Computed properties of Ga2TeS (P4/mmm)

This crystal was built from In2TeS (P4/mmm; itself made from InTe by substitution) by replacing In by Ga.

How was it computed?
The geometry is from PBEsol (VASP, 450 eV cutoff) under symmetry constraints. Values from the machine-learned potential PET-OMAD-S follow a separate relaxation.

Computing times, on virtual CPUs of a shared server
Method | k-points | One run
PBEsol (VASP) | 10×10×7 | 72 s on 1 CPU
r2SCAN (VASP) | 10×10×7 | 2.8 min on 1 CPU
PET-OMAD-S | n/a | under 1 s on 1 CPU
One run is the wall time to compute the 4-atom cell from scratch, at fixed geometry with those k-points, plus any analysis of its bands, orbitals and charges, which differs between methods.

A machine-learned potential finds that this structure, once disturbed, distorts and gains at least 80 meV per atom. The density of states is a broadened average over interpolated bands, and can be 20% or more from the value at the Fermi level itself. The formation energy's elemental references include the S8 molecule. The Fermi velocity is from interpolated bands, which at times puts it 10 to 20% too low.

Where are the atoms?
data_Ga2TeS
_symmetry_space_group_name_H-M 'P4/mmm'
_symmetry_Int_Tables_number 123
_cell_length_a 3.917
_cell_length_b 3.917
_cell_length_c 5.528
_cell_angle_alpha 90
_cell_angle_beta 90
_cell_angle_gamma 90
loop_
_atom_site_label
_atom_site_fract_x
_atom_site_fract_y
_atom_site_fract_z
S1 0.5 0.5 0
Ga1 0 0 0
Ga2 0.5 0.5 0.5
Te1 0 0 0.5

What is known of its stability?
At 0 K, PBEsol finds it unstable, with imaginary vibration at the zone centre (down to 128i cm⁻¹).

What does the calculation predict?
Formation energy (eV/atom): PBEsol gives −0.256, PET-OMAD-S gives −0.253
Volume per atom (Å³): PBEsol gives 21.21, PET-OMAD-S gives 21.26
Bulk modulus (GPa): PET-OMAD-S gives 63
Density of states at E_F (states/eV per atom): PBEsol gives 0.32
Highest phonon at Γ (cm⁻¹): PBEsol gives 196, PET-OMAD-S gives 197
Mean Fermi velocity (10⁵ m/s): PBEsol gives 9.4

It has no band gap in PBEsol, and the states at the Fermi level are mainly Ga s and S p.